Relaxed structures: InScCdO4

In InScCdO4, one O atom in 16 (next to 3 Sc) was replaced by N, F or Cl. All runs used one cell of 28 atoms, in which the atoms and the lattice relaxed.

InScCdO4 (R3m), relaxed in PBEsol:
{"group": "R3m", "cell": {"a": 3.448, "c": 27.779}, "sites": [["Cd", "3a", 0, 0, 0.7759], ["In", "3a", 0, 0, 0.9942], ["O", "3a", 0, 0, 0.1407], ["O", "3a", 0, 0, 0.2918], ["O", "3a", 0, 0, 0.698], ["O", "3a", 0, 0, 0.8838], ["Sc", "3a", 0, 0, 0.2155]]}

N substituting for O (next to 3 Sc) in InScCdO4 (R3m), 1 in 16, spin-polarized, relaxed in PBEsol:
{"group": "R3m", "cell": {"a": 6.942, "c": 27.603}, "sites": [["Cd", "3a", 0, 0, 0.2227], ["Cd", "9b", 0.1675, 0.3351, 0.5572], ["In", "3a", 0, 0, 0.0054], ["In", "9b", 0.167, 0.334, 0.339], ["N", "3a", 0, 0, 0.1177], ["O", "3a", 0, 0, 0.3019], ["O", "3a", 0, 0, 0.7074], ["O", "3a", 0, 0, 0.8599], ["O", "9b", 0.0009, 0.5004, 0.7079], ["O", "9b", 0.1668, 0.3336, 0.6355], ["O", "9b", 0.1675, 0.3351, 0.1933], ["O", "9b", 0.1679, 0.3358, 0.4494], ["Sc", "3a", 0, 0, 0.7843], ["Sc", "9b", 0.1703, 0.3406, 0.1179]]}

F substituting for O (next to 3 Sc) in InScCdO4 (R3m), 1 in 16, relaxed in PBEsol:
{"group": "R3m", "cell": {"a": 6.938, "c": 27.783}, "sites": [["Cd", "3a", 0, 0, 0.7727], ["Cd", "9b", 0.1678, 0.3356, 0.1097], ["F", "3a", 0, 0, 0.8835], ["In", "3a", 0, 0, 0.9973], ["In", "9b", 0.0021, 0.501, 0.9942], ["O", "3a", 0, 0, 0.1416], ["O", "3a", 0, 0, 0.2906], ["O", "3a", 0, 0, 0.695], ["O", "9b", 0.1677, 0.3355, 0.0314], ["O", "9b", 0.1678, 0.3356, 0.2172], ["O", "9b", 0.171, 0.3419, 0.4761], ["O", "9b", 0.1712, 0.3423, 0.6235], ["Sc", "3a", 0, 0, 0.2151], ["Sc", "9b", 0.011, 0.5055, 0.2159]]}

Cl substituting for O (next to 3 Sc) in InScCdO4 (R3m), 1 in 16, spin-polarized, relaxed in PBEsol:
{"group": "R3m", "cell": {"a": 7.112, "c": 27.279}, "sites": [["Cd", "3a", 0, 0, 0.7759], ["Cd", "9b", 0.001, 0.5005, 0.7767], ["Cl", "3a", 0, 0, 0.8854], ["In", "3a", 0, 0, 0.9964], ["In", "9b", 0.0004, 0.5002, 0.9945], ["O", "3a", 0, 0, 0.1392], ["O", "3a", 0, 0, 0.2929], ["O", "3a", 0, 0, 0.697], ["O", "9b", 0.0002, 0.5001, 0.1404], ["O", "9b", 0.0015, 0.5008, 0.697], ["O", "9b", 0.0045, 0.5023, 0.2917], ["O", "9b", 0.0102, 0.5051, 0.8836], ["Sc", "3a", 0, 0, 0.2157], ["Sc", "9b", 0.0461, 0.5231, 0.2153]]}
